Relaxed structures from a DFT study of Cd on Si's site in Si2ON2 (Cmc21)

They can include metastable forms and reference structures, such as a clean host or a free molecule. Learned potentials proposed many of the starting structures, and made any amorphous part.

A periodic cell (CdN32O16Si31, charge +1, net moment 3 μB), relaxed in HSE06:
80
Lattice="8.8846 -5.5009 0 -8.8846 -5.5009 0 0 -5.5009 -9.712" pbc="T T T"
Si -2.984 -12.875 -9.699
Si -1.553 -10.197 -9.69
Si -2.778 -7.408 -9.709
O 4.537 -12.522 -9.56
Si 7.085 -10.042 -9.62
O -4.548 -12.403 -9.534
O 0.027 -9.907 -9.437
O -0.502 -14.795 -9.08
N 1.968 -11.748 -8.977
N 2.547 -9.015 -8.976
N 5.942 -8.927 -8.953
N -1.992 -11.689 -8.933
N 6.953 -11.635 -8.943
N -6.145 -8.862 -8.919
N -2.441 -8.917 -8.943
N 1.858 -6.379 -8.937
Si 1.568 -11.886 -7.299
Si -1.564 -11.849 -7.274
Si -2.786 -9.074 -7.266
Si 2.842 -9.122 -7.27
Si -1.591 -6.278 -7.273
Si -5.906 -9.101 -7.224
Si 5.902 -9.054 -7.237
Si 1.558 -6.366 -7.227
O 0.004 -12.219 -7.074
O -4.354 -9.451 -7.011
O -0.015 -6.61 -7.022
O 4.37 -9.422 -6.855
N -6.874 -10.352 -6.559
N 1.894 -10.361 -6.563
N -2.522 -13.053 -6.509
N 2.526 -13.106 -6.543
N -1.866 -10.315 -6.516
N 6.876 -10.294 -6.519
N -2.472 -7.555 -6.519
N 2.476 -7.608 -6.526
Si 1.581 -10.214 -4.884
Si -5.987 -7.471 -4.884
Si 2.898 -7.441 -4.877
Si -1.573 -4.658 -4.864
Si 1.579 -4.708 -4.883
Si -1.534 -10.155 -4.837
Si -2.85 -7.408 -4.847
Si 6.037 -7.398 -4.829
O 0.016 -4.369 -4.676
O 0.039 -9.843 -4.557
O -4.433 -7.12 -4.609
O 4.454 -7.102 -4.589
N 1.9 -11.772 -4.201
N 2.561 -8.975 -4.158
N -1.939 -11.648 -4.069
N -6.366 -8.984 -4.133
N -2.456 -8.908 -4.087
N 6.449 -8.899 -4.08
N -1.949 -6.158 -4.085
N 1.939 -6.221 -4.127
Si 3.024 -9.057 -2.526
Si -7.292 -6.445 -2.54
Si 1.563 -6.385 -2.458
Si 2.884 -3.658 -2.467
Si -2.868 -9.058 -2.424
Si -1.569 -6.343 -2.415
Si 7.327 -6.269 -2.396
Si -2.757 -3.563 -2.412
O 0.033 -12.051 -2.173
O -4.435 -9.429 -2.207
O 4.547 -9.38 -2.157
O 0.001 -6.723 -2.195
N 2.123 -10.408 -1.943
N -6.42 -7.653 -1.706
N 2.538 -7.611 -1.709
N 6.495 -7.567 -1.653
N -2.542 -7.547 -1.65
N 1.954 -4.883 -1.691
N -1.88 -4.824 -1.655
N -1.961 -10.281 -1.621
Cd 1.156 -10.014 -0.16
Si 2.99 -7.358 -0.059
Si 1.581 -4.737 -0.017
Si 2.872 -2.023 -0.044

A periodic cell (CdN32O16Si31, charge +3, net moment 1 μB), relaxed in HSE06:
80
Lattice="8.8846 -5.5009 0 -8.8846 -5.5009 0 0 -5.5009 -9.712" pbc="T T T"
Si -2.825 -12.925 -9.674
Si -1.612 -10.155 -9.705
O 4.418 -12.515 -9.576
Si 7.31 -10.177 -9.587
Si 1.504 -10.053 -9.617
O -4.395 -12.53 -9.497
O -0.043 -9.724 -9.542
O -0.049 -15.315 -9.32
N -2.561 -8.93 -8.96
N -2.587 -14.441 -8.931
N -1.895 -11.676 -8.947
N 6.862 -11.686 -8.917
N 1.926 -11.59 -8.935
N -6.174 -10.254 -8.914
N 2.448 -8.806 -8.899
N -6.576 -11.414 -8.745
Si 1.589 -11.878 -7.268
Si -1.546 -11.834 -7.263
Si -2.871 -9.102 -7.274
Si -1.613 -6.345 -7.271
Si -6.035 -9.287 -7.225
Si 2.879 -9.075 -7.229
Si 6.01 -9.071 -7.246
O -0.021 -6.735 -7.174
O -4.452 -9.503 -7.08
Si 1.518 -6.347 -7.121
O 0.024 -12.175 -7.038
O 4.436 -9.393 -6.997
N 2.494 -13.2 -6.615
N -2.494 -13.057 -6.51
N 1.969 -10.358 -6.527
N -1.904 -10.311 -6.521
N 6.954 -10.327 -6.508
N -2.522 -7.593 -6.515
N 2.487 -7.578 -6.468
N 1.857 -4.861 -6.393
Si 1.604 -10.2 -4.858
Si -6.013 -7.505 -4.903
Si -1.531 -10.165 -4.849
Si -2.88 -7.444 -4.849
Si 2.915 -7.422 -4.819
Si 6.029 -7.391 -4.84
Si -1.609 -4.666 -4.833
Si 1.506 -4.677 -4.755
O -4.464 -7.176 -4.621
O 4.457 -7.036 -4.565
O 0.047 -9.822 -4.542
O -0.045 -4.373 -4.465
N 1.923 -11.762 -4.169
N -1.908 -11.665 -4.085
N 2.574 -8.962 -4.101
N -2.455 -8.93 -4.074
N 6.365 -8.913 -4.094
N -1.99 -6.181 -4.088
N 1.919 -6.208 -4.078
N -6.395 -8.974 -4.033
Si -7.326 -6.447 -2.499
Si 1.535 -6.365 -2.468
Si -2.818 -9.09 -2.413
Si 3.003 -9.099 -2.447
Si -1.635 -6.303 -2.431
Si 7.348 -6.332 -2.421
Si 2.96 -3.619 -2.395
Si -2.821 -3.548 -2.421
O -8.869 -6.729 -2.179
O -0.023 -6.706 -2.158
O -4.376 -9.442 -2.126
O -4.372 -3.89 -2.081
N 1.918 -10.336 -1.961
N 2.442 -7.613 -1.678
N 6.4 -7.541 -1.666
N -1.923 -4.807 -1.672
N -1.815 -10.282 -1.649
N -6.39 -7.619 -1.642
N -2.439 -7.592 -1.638
Cd 0.231 -8.936 -1.489
N 2.194 -5.008 -1.499
Si 2.996 -6.628 -0.404
Si -2.865 -1.915 -0.005
Si 2.964 -1.897 -0.019

A periodic cell (CdN32O16Si31, charge +2), relaxed in DD-RSH-CAM:
80
Lattice="8.8846 -5.5009 0 -8.8846 -5.5009 0 0 -5.5009 -9.712" pbc="T T T"
Si -2.852 -12.926 -9.684
O 4.417 -12.541 -9.683
Si -1.627 -10.167 -9.709
O -4.418 -12.568 -9.551
Si 7.243 -10.183 -9.57
Si 1.513 -10.063 -9.625
O -0.043 -9.812 -9.589
O -0.149 -15.369 -9.198
N -2.618 -14.427 -8.923
N -1.944 -11.672 -8.939
N 6.785 -11.683 -8.891
N 1.979 -11.578 -8.937
N -2.536 -8.925 -8.943
N 2.405 -8.782 -8.904
N -6.06 -10.291 -8.813
N -6.543 -11.411 -8.706
Si 1.613 -11.869 -7.279
Si -1.536 -11.827 -7.271
Si -2.847 -9.097 -7.258
Si -1.633 -6.323 -7.265
Si -5.997 -9.3 -7.191
Si 2.851 -9.053 -7.24
Si 5.991 -9.047 -7.243
O -0.04 -6.647 -7.184
O 0.04 -12.121 -7.11
Si 1.502 -6.322 -7.123
O -4.419 -9.448 -7.039
O 4.415 -9.293 -7.022
N 2.48 -13.214 -6.621
N -2.447 -13.059 -6.499
N 2.002 -10.364 -6.527
N -1.91 -10.322 -6.51
N 6.884 -10.326 -6.491
N -2.475 -7.601 -6.495
N 2.427 -7.575 -6.47
N 1.895 -4.869 -6.367
Si -6.024 -7.524 -4.906
Si -1.511 -10.178 -4.842
Si 1.633 -10.22 -4.849
Si -2.873 -7.466 -4.839
Si 2.912 -7.44 -4.835
Si 6.037 -7.388 -4.839
Si -1.628 -4.675 -4.828
O -4.459 -7.281 -4.665
Si 1.506 -4.698 -4.746
O 0.064 -9.898 -4.608
O 4.461 -7.075 -4.639
O -0.054 -4.453 -4.514
N 1.968 -11.778 -4.188
N -1.943 -11.653 -4.065
N 2.57 -8.951 -4.13
N -2.399 -8.927 -4.057
N 6.403 -8.896 -4.084
N -2.039 -6.174 -4.071
N 1.945 -6.213 -4.069
N -6.429 -8.983 -4.027
Si 2.944 -9.16 -2.465
Si 1.517 -6.375 -2.475
Si -7.289 -6.339 -2.497
Si -2.801 -9.09 -2.405
Si -1.643 -6.301 -2.422
Si 7.371 -6.321 -2.412
Si 2.956 -3.6 -2.397
Si -2.834 -3.532 -2.424
O 0.038 -12.163 -2.248
O -4.374 -9.38 -2.179
O 4.493 -9.264 -2.159
O -0.039 -6.618 -2.187
N 1.984 -10.357 -1.871
N -6.428 -7.622 -1.657
N 2.385 -7.625 -1.682
N -1.993 -4.819 -1.659
N -1.861 -10.301 -1.614
N -2.418 -7.599 -1.627
N 6.47 -7.558 -1.647
N 2.221 -5.021 -1.499
Cd 0.404 -9.018 -1.287
Si 2.99 -6.63 -0.448
Si -2.871 -1.926 -0.013
Si 2.935 -1.876 -0.045

A periodic cell (CdN32O16Si31, charge -1, net moment 1 μB), relaxed in DD-RSH-CAM:
80
Lattice="8.8846 -5.5009 0 -8.8846 -5.5009 0 0 -5.5009 -9.712" pbc="T T T"
Si -3.004 -12.898 -9.702
O 4.54 -12.47 -9.665
Si 1.608 -10.252 -9.71
Si -1.56 -10.198 -9.677
Si 2.791 -7.481 -9.701
Si -2.806 -7.401 -9.7
O -4.551 -12.492 -9.608
Si 7.096 -10.064 -9.614
O 0.026 -9.968 -9.474
O -0.48 -14.878 -9.143
N 1.996 -11.746 -8.972
N 2.572 -9.045 -8.973
N -2.024 -11.689 -8.929
N 6.926 -11.645 -8.916
N -6.016 -8.873 -8.917
N -2.446 -8.913 -8.924
N 5.973 -8.933 -8.941
N 1.792 -6.457 -8.914
Si 1.589 -11.905 -7.313
Si -1.56 -11.845 -7.282
Si -5.889 -9.102 -7.3
Si 2.831 -9.113 -7.277
Si 1.552 -6.366 -7.3
Si -1.57 -6.27 -7.259
Si -2.809 -9.065 -7.244
Si 5.901 -9.05 -7.24
O 0.007 -12.16 -7.105
O -4.341 -9.376 -6.888
O 4.369 -9.342 -6.859
O -0.023 -6.507 -6.935
N -6.827 -10.371 -6.556
N 1.94 -10.386 -6.554
N -2.487 -13.062 -6.503
N 2.499 -13.127 -6.528
N -1.885 -10.324 -6.513
N 6.838 -10.298 -6.502
N -2.433 -7.559 -6.499
N 2.41 -7.634 -6.508
Si 1.596 -10.239 -4.888
Si -5.996 -7.501 -4.892
Si 2.871 -7.463 -4.89
Si -1.561 -4.673 -4.866
Si 1.604 -4.729 -4.912
Si -1.538 -10.176 -4.841
Si -2.848 -7.424 -4.845
Si 6.03 -7.417 -4.836
O 0.026 -4.444 -4.705
O 0.038 -9.931 -4.6
O -4.431 -7.196 -4.632
O 4.446 -7.187 -4.636
N 1.943 -11.774 -4.184
N -1.987 -11.649 -4.061
N -6.406 -8.984 -4.113
N 2.518 -8.976 -4.14
N -2.414 -8.909 -4.073
N 6.494 -8.895 -4.072
N -1.984 -6.153 -4.07
N 1.979 -6.219 -4.109
Si 2.998 -9.04 -2.51
Si -7.29 -6.431 -2.527
Si 2.863 -3.627 -2.451
Si -2.869 -9.059 -2.42
Si 1.589 -6.371 -2.443
Si -1.567 -6.337 -2.409
Si 7.315 -6.27 -2.395
Si -2.759 -3.557 -2.412
O -4.443 -9.355 -2.263
O 0.023 -11.978 -2.247
O 4.543 -9.32 -2.232
O 0.008 -6.646 -2.237
N 2.126 -10.401 -1.932
N -6.457 -7.646 -1.69
N 2.511 -7.615 -1.691
N 1.978 -4.878 -1.676
N -2.019 -10.309 -1.612
N -2.499 -7.564 -1.642
N 6.538 -7.588 -1.635
N -1.922 -4.833 -1.639
Cd 1.301 -10.053 -0.006
Si 2.997 -7.445 -0.005

A periodic cell (CdN32O16Si31, charge -2), relaxed in DD-RSH-CAM:
80
Lattice="8.8846 -5.5009 0 -8.8846 -5.5009 0 0 -5.5009 -9.712" pbc="T T T"
Si -3.01 -12.896 -9.703
Si 1.606 -10.251 -9.709
Si -1.57 -10.189 -9.687
Si -2.813 -7.387 -9.705
O -4.557 -12.501 -9.585
O 4.537 -12.444 -9.639
Si 7.125 -10.059 -9.628
O 0.017 -9.971 -9.482
O -0.45 -14.861 -9.176
N 1.993 -11.739 -8.964
N 2.566 -9.047 -8.969
N -2.033 -11.679 -8.933
N 6.937 -11.64 -8.917
N -6.001 -8.855 -8.9
N -2.45 -8.903 -8.927
N 5.992 -8.933 -8.948
N 1.771 -6.475 -8.903
Si 1.594 -11.892 -7.304
Si -1.56 -11.833 -7.289
Si -5.892 -9.091 -7.289
Si 2.826 -9.106 -7.273
Si 1.555 -6.361 -7.293
Si -1.565 -6.263 -7.258
Si -2.811 -9.056 -7.246
Si 5.905 -9.042 -7.248
O 0.006 -12.146 -7.115
O -4.339 -9.365 -6.871
O 4.374 -9.33 -6.872
O -0.023 -6.496 -6.907
N -2.476 -13.056 -6.509
N 2.49 -13.123 -6.519
N -6.822 -10.368 -6.547
N 1.946 -10.38 -6.543
N -1.888 -10.315 -6.516
N 6.838 -10.29 -6.504
N -2.431 -7.551 -6.5
N 2.415 -7.624 -6.509
Si 1.619 -10.231 -4.858
Si -6.01 -7.498 -4.879
Si 2.886 -7.463 -4.888
Si -1.565 -4.664 -4.864
Si 1.605 -4.732 -4.904
Si -1.524 -10.17 -4.842
Si -2.851 -7.421 -4.845
Si 6.036 -7.402 -4.841
O 4.46 -7.14 -4.665
O 0.022 -4.446 -4.707
O 0.045 -9.918 -4.621
O -4.432 -7.209 -4.64
N 1.946 -11.777 -4.183
N 2.559 -8.964 -4.167
N -1.98 -11.64 -4.068
N -6.407 -8.989 -4.109
N -2.406 -8.903 -4.076
N 6.491 -8.884 -4.077
N 1.981 -6.221 -4.106
N -1.998 -6.143 -4.07
Si 2.923 -9.105 -2.488
Si -7.28 -6.35 -2.497
Si -2.871 -9.063 -2.424
Si 1.595 -6.378 -2.437
Si -1.576 -6.326 -2.409
Si 7.335 -6.285 -2.399
Si 2.849 -3.613 -2.442
Si -2.801 -3.544 -2.417
O 0.012 -12.084 -2.268
O -4.446 -9.354 -2.27
O 4.518 -9.288 -2.255
O 0 -6.624 -2.246
N 2.049 -10.376 -1.969
N -6.469 -7.648 -1.69
N 2.508 -7.611 -1.685
N 1.979 -4.881 -1.672
N -2.014 -10.313 -1.625
N -2.506 -7.562 -1.644
N 6.51 -7.577 -1.639
N -1.944 -4.822 -1.644
Cd 1.354 -10.064 -0.03
Si 2.991 -7.44 -0.01
Si 2.776 -1.978 -0.003

A periodic cell (CdN32O16Si31, charge -3, net moment 1 μB), relaxed in DD-RSH-CAM:
80
Lattice="8.8846 -5.5009 0 -8.8846 -5.5009 0 0 -5.5009 -9.712" pbc="T T T"
O 4.468 -12.529 -9.651
Si -1.593 -10.19 -9.705
O -4.495 -12.609 -9.573
Si 7.347 -10.155 -9.564
O -0.004 -9.942 -9.523
N 1.973 -11.696 -8.978
N 6.872 -11.73 -8.987
N 2.517 -8.995 -8.983
N -2.493 -8.939 -8.964
N -2.622 -14.423 -8.947
N 2.685 -14.345 -8.911
N -2.004 -11.687 -8.949
N 1.858 -6.355 -8.915
O 8.336 -10.172 -8.182
Si -1.371 -6.08 -7.388
Si 1.599 -11.851 -7.31
Si -1.567 -11.813 -7.292
Si -5.932 -9.068 -7.311
Si 2.851 -9.067 -7.304
Si 5.987 -9.057 -7.259
Si -2.798 -8.99 -7.263
Si 1.583 -6.336 -7.303
O 0.01 -12.097 -7.121
O -4.358 -9.289 -6.962
O 4.415 -9.283 -7.031
O 0.056 -6.655 -6.832
N 1.982 -10.346 -6.551
N -2.445 -13.058 -6.506
N 2.479 -13.09 -6.526
N -6.812 -10.345 -6.532
N -1.924 -10.306 -6.531
N 2.486 -7.591 -6.524
N -2.356 -7.511 -6.55
N 6.714 -10.347 -6.414
Si -1.535 -10.163 -4.861
Si 1.625 -10.206 -4.87
Si -5.988 -7.467 -4.89
Si -2.81 -7.411 -4.917
Si 2.896 -7.44 -4.894
Si -1.594 -4.685 -4.852
Si 1.594 -4.704 -4.906
Si 6.05 -7.408 -4.846
O 0.045 -9.927 -4.66
O -4.406 -7.206 -4.686
O 4.472 -7.139 -4.66
O 0.004 -4.438 -4.721
N 1.979 -11.739 -4.176
N 2.542 -8.935 -4.163
N -1.97 -11.644 -4.087
N -6.417 -8.952 -4.112
N -2.406 -8.9 -4.094
N 6.471 -8.893 -4.073
N -1.988 -6.161 -4.058
N 1.993 -6.191 -4.111
Si 2.877 -9.098 -2.477
Si -7.297 -6.322 -2.491
Si -2.845 -9.082 -2.43
Si -1.579 -6.331 -2.416
Si 1.595 -6.341 -2.45
Si 7.318 -6.294 -2.408
Si -2.84 -3.56 -2.43
Si 2.861 -3.572 -2.447
O 0.001 -12.128 -2.295
O -4.438 -9.325 -2.28
O 4.474 -9.311 -2.257
O 0.006 -6.582 -2.237
N 1.97 -10.338 -1.934
N -6.446 -7.603 -1.693
N -2.468 -7.58 -1.653
N 2.475 -7.59 -1.698
N 6.46 -7.592 -1.674
N -1.978 -4.835 -1.656
N 1.981 -4.843 -1.685
N -2.016 -10.338 -1.635
Cd 1.054 -9.949 -0.039
Si -2.934 -7.437 0
Si 2.915 -7.443 -0.018
Si 1.586 -4.706 -0.015
Si -2.873 -1.932 -0.025
Si 2.795 -1.925 -0.003

A periodic cell (CdN32O16Si31, charge -4), relaxed in DD-RSH-CAM:
80
Lattice="8.8846 -5.5009 0 -8.8846 -5.5009 0 0 -5.5009 -9.712" pbc="T T T"
Cd 0.848 -15.446 -9.655
Si 2.913 -12.953 -9.703
Si -1.568 -10.262 -9.709
Si 1.62 -10.181 -9.696
O -4.469 -12.566 -9.646
O 4.496 -12.613 -9.616
O 0.019 -9.939 -9.55
N 6.12 -9.043 -9.133
N -1.944 -11.77 -9.018
N 6.923 -11.731 -8.951
N -2.468 -8.987 -8.971
N 2.56 -8.964 -8.959
N 2.578 -14.349 -8.907
N 2.038 -11.662 -8.948
N 1.912 -6.316 -8.902
O -1.012 -13.792 -7.61
Si -1.418 -12.186 -7.356
Si 6.283 -8.94 -7.358
Si 1.688 -11.787 -7.272
Si -2.821 -9.171 -7.285
Si -5.98 -9.083 -7.319
Si 3.042 -9.062 -7.287
Si 1.606 -6.358 -7.302
Si -1.562 -6.34 -7.289
O 4.589 -9.306 -7.096
O 0.127 -11.772 -6.996
O -4.405 -9.367 -7.024
O 0.011 -6.592 -6.998
N -1.925 -10.409 -6.587
N 2.504 -13.096 -6.511
N -2.761 -12.921 -6.48
N 6.856 -10.391 -6.512
N -6.88 -10.344 -6.519
N 2.173 -10.324 -6.5
N -2.432 -7.634 -6.545
N 2.524 -7.589 -6.492
Si -1.531 -10.257 -4.958
Si 1.641 -10.204 -4.874
Si -6.005 -7.472 -4.869
Si -2.836 -7.495 -4.893
Si -1.606 -4.708 -4.891
Si 1.556 -4.703 -4.886
Si 2.866 -7.443 -4.835
Si 5.937 -7.421 -4.848
O 0.047 -9.958 -4.708
O -0.023 -4.439 -4.657
O -4.415 -7.251 -4.648
O 4.399 -7.142 -4.435
N -1.963 -11.714 -4.121
N 1.999 -11.726 -4.141
N -6.455 -8.951 -4.101
N -2.415 -8.986 -4.143
N 2.484 -8.927 -4.103
N 6.403 -8.948 -4.107
N -1.98 -6.212 -4.113
N 1.941 -6.188 -4.094
Si -2.872 -9.132 -2.493
Si -1.585 -6.359 -2.454
Si 7.317 -6.359 -2.469
Si -7.298 -6.301 -2.458
Si 2.842 -9.105 -2.422
Si 1.583 -6.335 -2.423
Si -2.864 -3.599 -2.441
Si 2.839 -3.57 -2.441
O 0.002 -12.138 -2.299
O -4.463 -9.344 -2.327
O 4.447 -9.325 -2.228
O -0.003 -6.6 -2.238
N 1.935 -10.33 -1.844
N -2.063 -10.412 -1.723
N -6.455 -7.601 -1.682
N -2.473 -7.628 -1.743
N 2.469 -7.576 -1.668
N 6.478 -7.635 -1.675
N -1.984 -4.872 -1.682
N 1.981 -4.839 -1.666
Si -2.921 -7.484 -0.072
Si 7.271 -4.673 -0.038
Si -2.831 -1.97 -0.012
Si 2.828 -1.902 0

A periodic cell (CdN32O16Si31, charge -1, net moment 1 μB), relaxed in DD-RSH-CAM:
80
Lattice="8.8846 -5.5009 0 -8.8846 -5.5009 0 0 -5.5009 -9.712" pbc="T T T"
Si -2.988 -12.892 -9.701
Si -1.575 -10.193 -9.688
O -4.545 -12.463 -9.573
O 4.525 -12.472 -9.641
Si 7.082 -10.075 -9.615
O 0.013 -9.963 -9.483
O -0.504 -14.912 -9.069
N 2.001 -11.726 -8.964
N 2.506 -8.994 -8.964
N 5.958 -8.933 -8.954
N -2.022 -11.684 -8.931
N 6.903 -11.656 -8.925
N -6.047 -8.871 -8.906
N -2.454 -8.914 -8.926
N 1.862 -6.392 -8.912
Si 1.592 -11.881 -7.304
Si -1.556 -11.837 -7.283
Si -5.892 -9.07 -7.293
Si 2.821 -9.098 -7.265
Si -1.584 -6.27 -7.275
Si -2.809 -9.064 -7.244
Si 5.905 -9.043 -7.247
Si 1.57 -6.337 -7.218
O 0.01 -12.148 -7.114
O -0.01 -6.532 -7.03
O -4.345 -9.359 -6.888
O 4.366 -9.332 -6.888
N -2.475 -13.062 -6.509
N 2.498 -13.109 -6.522
N -6.821 -10.354 -6.543
N 1.933 -10.363 -6.547
N -1.891 -10.322 -6.511
N 6.839 -10.301 -6.51
N -2.417 -7.56 -6.498
N 2.432 -7.605 -6.501
Si 1.612 -10.224 -4.859
Si -6.001 -7.484 -4.882
Si 2.905 -7.462 -4.867
Si -1.567 -4.67 -4.868
Si 1.608 -4.721 -4.887
Si -1.524 -10.171 -4.838
Si -2.847 -7.425 -4.844
Si 6.051 -7.405 -4.838
O 4.472 -7.144 -4.654
O 0.025 -4.46 -4.726
O 0.045 -9.908 -4.612
O -4.427 -7.202 -4.639
N 1.944 -11.77 -4.184
N 2.557 -8.964 -4.16
N -1.964 -11.645 -4.062
N -6.401 -8.979 -4.113
N -2.412 -8.907 -4.072
N 6.503 -8.889 -4.08
N -1.989 -6.15 -4.074
N 1.988 -6.217 -4.105
Si 2.943 -9.114 -2.487
Si -7.275 -6.347 -2.503
Si 2.856 -3.629 -2.453
Si -2.867 -9.063 -2.422
Si 1.591 -6.386 -2.437
Si -1.575 -6.328 -2.412
Si 7.341 -6.284 -2.393
Si -2.786 -3.547 -2.422
O -4.445 -9.351 -2.252
O 4.532 -9.28 -2.258
O 0.025 -12.066 -2.237
O 0.001 -6.631 -2.242
N 2.104 -10.403 -1.938
N -6.468 -7.658 -1.694
N 2.495 -7.625 -1.683
N 1.981 -4.884 -1.673
N -2.007 -10.309 -1.616
N -2.504 -7.562 -1.641
N 6.52 -7.581 -1.639
N -1.94 -4.827 -1.644
Cd 1.249 -9.923 -0.126
Si 2.851 -2.014 -0.056
Si 2.982 -7.445 -0.011
Si 1.589 -4.751 -0.005
Si -2.826 -1.909 0

A periodic cell (CdN32O16Si31, net moment 2 μB), relaxed in DD-RSH-CAM:
80
Lattice="8.8846 -5.5009 0 -8.8846 -5.5009 0 0 -5.5009 -9.712" pbc="T T T"
Si -2.983 -12.889 -9.697
O 4.526 -12.486 -9.657
Si -1.567 -10.195 -9.68
Si -2.819 -7.412 -9.708
O -4.546 -12.454 -9.581
Si 7.058 -10.072 -9.612
O 0.019 -9.957 -9.474
O -0.522 -14.91 -9.08
N 1.997 -11.736 -8.971
N 2.516 -9.004 -8.965
N -2.018 -11.686 -8.925
N 6.899 -11.651 -8.926
N -6.046 -8.885 -8.922
N -2.449 -8.914 -8.926
N 5.945 -8.928 -8.946
N 1.877 -6.38 -8.924
Si 1.582 -11.894 -7.312
Si -1.561 -11.841 -7.276
Si -5.886 -9.078 -7.299
Si 2.828 -9.112 -7.267
Si -1.59 -6.272 -7.277
Si -2.804 -9.065 -7.245
Si 5.902 -9.047 -7.239
Si 1.564 -6.34 -7.226
O 0.006 -12.159 -7.104
O -0.011 -6.54 -7.06
O -4.343 -9.366 -6.901
O 4.364 -9.341 -6.869
N -6.823 -10.355 -6.552
N 1.925 -10.371 -6.555
N -2.488 -13.062 -6.503
N 2.501 -13.112 -6.531
N -1.887 -10.323 -6.508
N 6.842 -10.303 -6.509
N -2.421 -7.562 -6.497
N 2.429 -7.615 -6.509
Si 1.587 -10.231 -4.887
Si -5.989 -7.487 -4.895
Si 2.888 -7.455 -4.875
Si -1.564 -4.672 -4.869
Si 1.604 -4.717 -4.898
Si -1.539 -10.172 -4.836
Si -2.845 -7.419 -4.844
Si 6.042 -7.414 -4.833
O 0.027 -4.45 -4.723
O 0.036 -9.917 -4.59
O -4.428 -7.187 -4.633
O 4.456 -7.179 -4.63
N 1.939 -11.768 -4.185
N -1.975 -11.649 -4.058
N -6.403 -8.973 -4.115
N 2.523 -8.972 -4.146
N -2.421 -8.906 -4.072
N 6.498 -8.895 -4.074
N -1.979 -6.152 -4.071
N 1.982 -6.212 -4.109
Si 3.009 -9.039 -2.518
Si -7.296 -6.428 -2.535
Si 2.865 -3.639 -2.461
Si -2.87 -9.053 -2.42
Si 1.581 -6.376 -2.445
Si -1.569 -6.333 -2.41
Si 7.314 -6.268 -2.39
Si -2.756 -3.558 -2.416
O 0.026 -11.972 -2.216
O -4.446 -9.343 -2.246
O 4.547 -9.323 -2.232
O 0.005 -6.651 -2.232
N 2.14 -10.408 -1.928
N -6.463 -7.649 -1.691
N 2.497 -7.625 -1.69
N 1.976 -4.879 -1.678
N -2.018 -10.302 -1.611
N -2.506 -7.557 -1.638
N 6.533 -7.587 -1.639
N -1.92 -4.831 -1.64
Cd 1.232 -9.926 -0.085
Si 2.987 -7.445 -0.007
Si 1.587 -4.755 -0.007
Si 2.86 -2.024 -0.04

A periodic cell (CdN32O16Si31, charge +1, net moment 3 μB), relaxed in DD-RSH-CAM:
80
Lattice="8.8846 -5.5009 0 -8.8846 -5.5009 0 0 -5.5009 -9.712" pbc="T T T"
Si -2.982 -12.885 -9.699
Si -1.554 -10.209 -9.688
O 4.541 -12.595 -9.619
O -4.547 -12.449 -9.575
Si 7.057 -10.057 -9.615
O 0.028 -9.97 -9.47
O -0.512 -14.878 -9.105
N 2 -11.74 -8.963
N 2.523 -9.012 -8.963
N 2.721 -14.338 -8.889
N -2.017 -11.687 -8.925
N 6.9 -11.639 -8.929
N -2.412 -8.919 -8.932
N 5.952 -8.921 -8.941
N 1.902 -6.378 -8.91
Si 1.57 -11.876 -7.295
Si -1.568 -11.844 -7.275
Si -2.776 -9.066 -7.261
Si 2.836 -9.11 -7.263
Si -1.598 -6.269 -7.274
Si -5.901 -9.089 -7.206
Si 5.903 -9.045 -7.234
Si 1.557 -6.356 -7.215
O 0.004 -12.159 -7.108
O -0.017 -6.541 -7.066
O -4.348 -9.386 -7.032
O 4.367 -9.349 -6.869
N 1.927 -10.366 -6.551
N -2.49 -13.061 -6.499
N 2.492 -13.111 -6.528
N -6.84 -10.358 -6.539
N -1.894 -10.325 -6.504
N 6.845 -10.301 -6.509
N -2.434 -7.564 -6.504
N 2.436 -7.614 -6.507
Si 1.583 -10.219 -4.883
Si -5.992 -7.479 -4.881
Si 2.897 -7.449 -4.875
Si -1.576 -4.672 -4.865
Si 1.583 -4.716 -4.876
Si -1.54 -10.168 -4.833
Si -2.845 -7.421 -4.845
Si 6.044 -7.41 -4.828
O 0.015 -4.443 -4.708
O 0.036 -9.904 -4.591
O -4.432 -7.19 -4.647
O 4.458 -7.164 -4.62
N 1.934 -11.763 -4.189
N -1.963 -11.649 -4.058
N -6.406 -8.971 -4.115
N 2.53 -8.966 -4.146
N -2.43 -8.907 -4.074
N 6.485 -8.897 -4.073
N -1.982 -6.155 -4.074
N 1.976 -6.214 -4.112
Si 3.027 -9.038 -2.531
Si -7.287 -6.433 -2.541
Si 1.567 -6.373 -2.455
Si 2.87 -3.644 -2.46
Si -2.872 -9.052 -2.421
Si -1.573 -6.338 -2.413
Si 7.323 -6.257 -2.393
Si -2.745 -3.555 -2.413
O 0.04 -11.943 -2.197
O -4.447 -9.352 -2.24
O 4.554 -9.308 -2.197
O 0.002 -6.66 -2.23
N 2.181 -10.417 -1.933
N -6.461 -7.654 -1.69
N 2.502 -7.622 -1.696
N 1.982 -4.889 -1.675
N -2.016 -10.296 -1.611
N -2.513 -7.556 -1.64
N 6.548 -7.58 -1.642
N -1.913 -4.833 -1.644
Cd 1.164 -10.026 -0.149
Si 2.99 -7.361 -0.059
Si 1.587 -4.746 -0.011
Si 2.869 -2.038 -0.04
Si -2.771 -1.924 0.001
